Relaxed structures: Ca2Zn7In

In Ca2Zn7In, one Zn atom in 21 (site 3 of 5) was replaced by Li, Cu or Cd. All runs used one cell of 30 atoms, in which the atoms and the lattice relaxed.

Ca2Zn7In (C222), relaxed in r2SCAN:
{"group": "C222", "cell": {"a": 6.026, "b": 6.033, "c": 10.711}, "sites": [["Ca", "4k", 0.25, 0.25, 0.7606], ["In", "2d", 0, 0, 0.5], ["Zn", "2a", 0, 0, 0], ["Zn", "2b", 0, 0.5, 0], ["Zn", "2c", 0, 0.5, 0.5], ["Zn", "4k", 0.25, 0.25, 0.1238], ["Zn", "4k", 0.25, 0.25, 0.3515]]}

Ca2Zn7In (C222), relaxed in PBEsol:
{"group": "C222", "cell": {"a": 5.968, "b": 5.975, "c": 10.689}, "sites": [["Ca", "4k", 0.25, 0.25, 0.7606], ["In", "2d", 0, 0, 0.5], ["Zn", "2a", 0, 0, 0], ["Zn", "2b", 0, 0.5, 0], ["Zn", "2c", 0, 0.5, 0.5], ["Zn", "4k", 0.25, 0.25, 0.125], ["Zn", "4k", 0.25, 0.25, 0.3512]]}

Ca2Zn7In (C222), relaxed in r2SCAN+D3(BJ):
{"group": "C222", "cell": {"a": 5.975, "b": 5.979, "c": 10.647}, "sites": [["Ca", "4k", 0.25, 0.25, 0.7605], ["In", "2d", 0, 0, 0.5], ["Zn", "2a", 0, 0, 0], ["Zn", "2b", 0, 0.5, 0], ["Zn", "2c", 0, 0.5, 0.5], ["Zn", "4k", 0.25, 0.25, 0.1241], ["Zn", "4k", 0.25, 0.25, 0.3512]]}

Li substituting for Zn (site 3 of 5) in Ca2Zn7In (C222), 1 in 21, relaxed in r2SCAN:
{"group": "C222", "cell": {"a": 6.06, "b": 18.196, "c": 10.683}, "sites": [["Ca", "4k", 0.25, 0.25, 0.7623], ["Ca", "8l", 0.2488, 0.4161, 0.2379], ["In", "2d", 0, 0, 0.5], ["In", "4h", 0, 0.3348, 0.5], ["Li", "2c", 0, 0.5, 0.5], ["Zn", "2a", 0, 0, 0], ["Zn", "2b", 0, 0.5, 0], ["Zn", "4g", 0, 0.1646, 0], ["Zn", "4g", 0, 0.3351, 0], ["Zn", "4h", 0, 0.1707, 0.5], ["Zn", "4k", 0.25, 0.25, 0.1201], ["Zn", "4k", 0.25, 0.25, 0.35], ["Zn", "8l", 0.2367, 0.0874, 0.6481], ["Zn", "8l", 0.2496, 0.4178, 0.8751]]}

Li substituting for Zn (site 3 of 5) in Ca2Zn7In (C222), 1 in 21, relaxed in PBEsol:
{"group": "C222", "cell": {"a": 5.996, "b": 17.99, "c": 10.683}, "sites": [["Ca", "4k", 0.25, 0.25, 0.762], ["Ca", "8l", 0.2486, 0.4161, 0.2369], ["In", "2d", 0, 0, 0.5], ["In", "4h", 0, 0.3354, 0.5], ["Li", "2c", 0, 0.5, 0.5], ["Zn", "2a", 0, 0, 0], ["Zn", "2b", 0, 0.5, 0], ["Zn", "4g", 0, 0.1655, 0], ["Zn", "4g", 0, 0.3343, 0], ["Zn", "4h", 0, 0.1701, 0.5], ["Zn", "4k", 0.25, 0.25, 0.1229], ["Zn", "4k", 0.25, 0.25, 0.3505], ["Zn", "8l", 0.2373, 0.0869, 0.6496], ["Zn", "8l", 0.2498, 0.4174, 0.8749]]}

Li substituting for Zn (site 3 of 5) in Ca2Zn7In (C222), 1 in 21, relaxed in r2SCAN+D3(BJ):
{"group": "C222", "cell": {"a": 6.003, "b": 18.021, "c": 10.629}, "sites": [["Ca", "4k", 0.25, 0.25, 0.762], ["Ca", "8l", 0.2487, 0.4162, 0.2379], ["In", "2d", 0, 0, 0.5], ["In", "4h", 0, 0.3349, 0.5], ["Li", "2c", 0, 0.5, 0.5], ["Zn", "2a", 0, 0, 0], ["Zn", "2b", 0, 0.5, 0], ["Zn", "4g", 0, 0.165, 0], ["Zn", "4g", 0, 0.3348, 0], ["Zn", "4h", 0, 0.1702, 0.5], ["Zn", "4k", 0.25, 0.25, 0.1211], ["Zn", "4k", 0.25, 0.25, 0.35], ["Zn", "8l", 0.2379, 0.0869, 0.6487], ["Zn", "8l", 0.2496, 0.4176, 0.875]]}

Cu substituting for Zn (site 3 of 5) in Ca2Zn7In (C222), 1 in 21, relaxed in r2SCAN:
{"group": "C222", "cell": {"a": 6.01, "b": 18.082, "c": 10.69}, "sites": [["Ca", "4k", 0.25, 0.25, 0.7574], ["Ca", "8l", 0.2477, 0.0839, 0.2396], ["Cu", "2c", 0, 0.5, 0.5], ["In", "2d", 0, 0, 0.5], ["In", "4h", 0, 0.3368, 0.5], ["Zn", "2a", 0, 0, 0], ["Zn", "2b", 0, 0.5, 0], ["Zn", "4g", 0, 0.1682, 0], ["Zn", "4g", 0, 0.332, 0], ["Zn", "4h", 0, 0.1658, 0.5], ["Zn", "4k", 0.25, 0.25, 0.1276], ["Zn", "4k", 0.25, 0.25, 0.3557], ["Zn", "8l", 0.243, 0.4203, 0.6483], ["Zn", "8l", 0.2497, 0.416, 0.8766]]}

Cu substituting for Zn (site 3 of 5) in Ca2Zn7In (C222), 1 in 21, relaxed in PBEsol:
{"group": "C222", "cell": {"a": 5.948, "b": 17.89, "c": 10.679}, "sites": [["Ca", "4k", 0.25, 0.25, 0.7569], ["Ca", "8l", 0.2475, 0.084, 0.2394], ["Cu", "2c", 0, 0.5, 0.5], ["In", "2d", 0, 0, 0.5], ["In", "4h", 0, 0.3372, 0.5], ["Zn", "2a", 0, 0, 0], ["Zn", "2b", 0, 0.5, 0], ["Zn", "4g", 0, 0.1685, 0], ["Zn", "4g", 0, 0.3316, 0], ["Zn", "4h", 0, 0.1654, 0.5], ["Zn", "4k", 0.25, 0.25, 0.1295], ["Zn", "4k", 0.25, 0.25, 0.3559], ["Zn", "8l", 0.2424, 0.4207, 0.6492], ["Zn", "8l", 0.2497, 0.4158, 0.8755]]}

Cu substituting for Zn (site 3 of 5) in Ca2Zn7In (C222), 1 in 21, relaxed in r2SCAN+D3(BJ):
{"group": "C222", "cell": {"a": 5.955, "b": 17.91, "c": 10.636}, "sites": [["Ca", "4k", 0.25, 0.25, 0.7572], ["Ca", "8l", 0.2477, 0.084, 0.2397], ["Cu", "2c", 0, 0.5, 0.5], ["In", "2d", 0, 0, 0.5], ["In", "4h", 0, 0.3367, 0.5], ["Zn", "2a", 0, 0, 0], ["Zn", "2b", 0, 0.5, 0], ["Zn", "4g", 0, 0.1682, 0], ["Zn", "4g", 0, 0.332, 0], ["Zn", "4h", 0, 0.1658, 0.5], ["Zn", "4k", 0.25, 0.25, 0.128], ["Zn", "4k", 0.25, 0.25, 0.3552], ["Zn", "8l", 0.2431, 0.4203, 0.6488], ["Zn", "8l", 0.2497, 0.416, 0.8761]]}

Cd substituting for Zn (site 3 of 5) in Ca2Zn7In (C222), 1 in 21, relaxed in r2SCAN:
{"group": "C222", "cell": {"a": 6.072, "b": 18.194, "c": 10.713}, "sites": [["Ca", "4k", 0.25, 0.25, 0.7628], ["Ca", "8l", 0.2477, 0.4165, 0.237], ["Cd", "2c", 0, 0.5, 0.5], ["In", "2d", 0, 0, 0.5], ["In", "4h", 0, 0.3315, 0.5], ["Zn", "2a", 0, 0, 0], ["Zn", "2b", 0, 0.5, 0], ["Zn", "4g", 0, 0.1661, 0], ["Zn", "4g", 0, 0.3339, 0], ["Zn", "4h", 0, 0.1686, 0.5], ["Zn", "4k", 0.25, 0.25, 0.1211], ["Zn", "4k", 0.25, 0.25, 0.3491], ["Zn", "8l", 0.2363, 0.0883, 0.6508], ["Zn", "8l", 0.2498, 0.083, 0.8776]]}

Cd substituting for Zn (site 3 of 5) in Ca2Zn7In (C222), 1 in 21, relaxed in PBEsol:
{"group": "C222", "cell": {"a": 6.014, "b": 18.028, "c": 10.682}, "sites": [["Ca", "4k", 0.25, 0.25, 0.7631], ["Ca", "8l", 0.2475, 0.4166, 0.2372], ["Cd", "2c", 0, 0.5, 0.5], ["In", "2d", 0, 0, 0.5], ["In", "4h", 0, 0.3315, 0.5], ["Zn", "2a", 0, 0, 0], ["Zn", "2b", 0, 0.5, 0], ["Zn", "4g", 0, 0.1659, 0], ["Zn", "4g", 0, 0.3341, 0], ["Zn", "4h", 0, 0.1687, 0.5], ["Zn", "4k", 0.25, 0.25, 0.1218], ["Zn", "4k", 0.25, 0.25, 0.3486], ["Zn", "8l", 0.2361, 0.0884, 0.6509], ["Zn", "8l", 0.2498, 0.0828, 0.8764]]}

Cd substituting for Zn (site 3 of 5) in Ca2Zn7In (C222), 1 in 21, relaxed in r2SCAN+D3(BJ):
{"group": "C222", "cell": {"a": 6.02, "b": 18.044, "c": 10.646}, "sites": [["Ca", "4k", 0.25, 0.25, 0.7628], ["Ca", "8l", 0.2476, 0.4165, 0.2374], ["Cd", "2c", 0, 0.5, 0.5], ["In", "2d", 0, 0, 0.5], ["In", "4h", 0, 0.3315, 0.5], ["Zn", "2a", 0, 0, 0], ["Zn", "2b", 0, 0.5, 0], ["Zn", "4g", 0, 0.166, 0], ["Zn", "4g", 0, 0.3339, 0], ["Zn", "4h", 0, 0.1686, 0.5], ["Zn", "4k", 0.25, 0.25, 0.1213], ["Zn", "4k", 0.25, 0.25, 0.3487], ["Zn", "8l", 0.2363, 0.0883, 0.651], ["Zn", "8l", 0.2498, 0.0829, 0.8772]]}
